Ti3WSi8 (Cm)

Ti3WSi8 was modelled from Ti3VSi8 (Cm; itself made from TiSi2 by substitution) by replacing V by W.

Method
PBE: plane-wave DFT, gave the structure
PET-OMat-S: machine-learned potential, relaxed for itself
r2SCAN: meta-GGA DFT, relaxed for itself

Computing times, on virtual CPUs of a shared Intel Xeon (Granite Rapids) server
Method | k-points | One run
PBE | 6×6×5 | 1.7 min on 1 CPU
r2SCAN | 6×6×5 | 84 s on 1 CPU
PET-OMat-S | n/a | under 1 s on 1 CPU
One run is the wall time to compute the 12-atom cell from scratch, at fixed geometry with those k-points, plus any analysis of its bands, orbitals and charges, which differs between methods.

The density of states is a broadened average over interpolated bands, and can be 20% or more from the value at the Fermi level itself.

Structure
data_Ti3WSi8
_symmetry_space_group_name_H-M 'Cm'
_symmetry_Int_Tables_number 8
_cell_length_a 7.061
_cell_length_b 7.17
_cell_length_c 6.993
_cell_angle_alpha 90
_cell_angle_beta 104.72
_cell_angle_gamma 90
loop_
_atom_site_label
_atom_site_fract_x
_atom_site_fract_y
_atom_site_fract_z
Si1 0.3465 0.2509 0.8843
Si2 0.903 0 0.1252
Si3 0.0002 0.2516 0.499
Si4 0.7478 0 0.4978
Si5 0.4073 0 0.1216
Si6 0.2508 0 0.4969
Ti1 0.1763 0.2477 0.2079
Ti2 0.5728 0 0.7928
W1 0.0724 0 0.7835

Properties
Method | Formation energy (eV/atom) | Volume per atom (Å³) | Bulk modulus (GPa) | Density of states within 0.4 eV of E_F (states/eV per atom)
PBE | −0.404 | 14.27 | n/a | 0.42
PET-OMat-S | −0.414 | 14.31 | 141 | n/a
r2SCAN | −0.381 | 14.04 | n/a | 0.37

It has no band gap in PBE.

Stability
At 0 K, PET-OMat-S finds no imaginary vibration in a supercell of 48 atoms.